Monoclinic Ga4Sb3PS4 from first principles

Ga4Sb3PS4 was built from InAsS (P21/m) by replacing 25% of the As by P in an ordered pattern, then replacing As by Sb, then replacing In by Ga.

Structure relaxed by PBEsol in the program VASP. Also run on that structure: the hybrid HSE06 (VASP) and r2SCAN (VASP). Relaxed separately: the machine-learned potential PET-OMat-S.

Computing times, on virtual CPUs of a shared AMD EPYC server
Method | k-points | One run
PBEsol (VASP) | 6×6×4 | 4.8 min on 2 CPUs
r2SCAN (VASP) | 6×6×4 | 11 min on 2 CPUs
HSE06 (VASP) | 3×3×2 | 6.6 min on 16 CPUs
PET-OMat-S | n/a | under 1 s on 1 CPU
One run is the wall time to compute the 12-atom cell from scratch, at fixed geometry with those k-points, plus any analysis of its bands, orbitals and charges, which differs between methods.

Spin-orbit coupling is left out of the properties listed below, though the crystal holds Sb. The formation energy's elemental references include orthorhombic P and the S8 molecule.

The crystal is monoclinic, Cm (No. 8), with a = 9.602 Å, b = 7.591 Å, c = 8.324 Å, β = 111.8°. Its sites are S 2a (0.921, 0, 0.861), 2a (0.415, 0, 0.888), 4b (0.250, 0.256, 0.123); P 2a (0.667, 0, 0.456); Sb 2a (0.205, 0, 0.466), 4b (0.028, 0.257, 0.547); Ga 2a (0.607, 0, 0.157), 2a (0.107, 0, 0.131), 4b (0.261, 0.257, 0.850).

Property | Method and value
Band gap (eV) | PBEsol gives 0.50, HSE06 gives 0.87, r2SCAN gives 0.69
Formation energy (eV/atom) | PBEsol gives −0.354, PET-OMat-S gives −0.350
Volume per atom (Å³) | PBEsol gives 23.48, PET-OMat-S gives 26.19
Bulk modulus (GPa) | PET-OMat-S gives 16
Harmonic-mean electron mass (m_e) | PBEsol gives 0.376, r2SCAN gives 0.373
Harmonic-mean hole mass (m_e) | PBEsol gives 0.49

In PBEsol the gap is direct; the valence edge is mainly Sb p, Ga s and S p.

At 0 K, PET-OMat-S finds no imaginary vibration in a supercell of 48 atoms.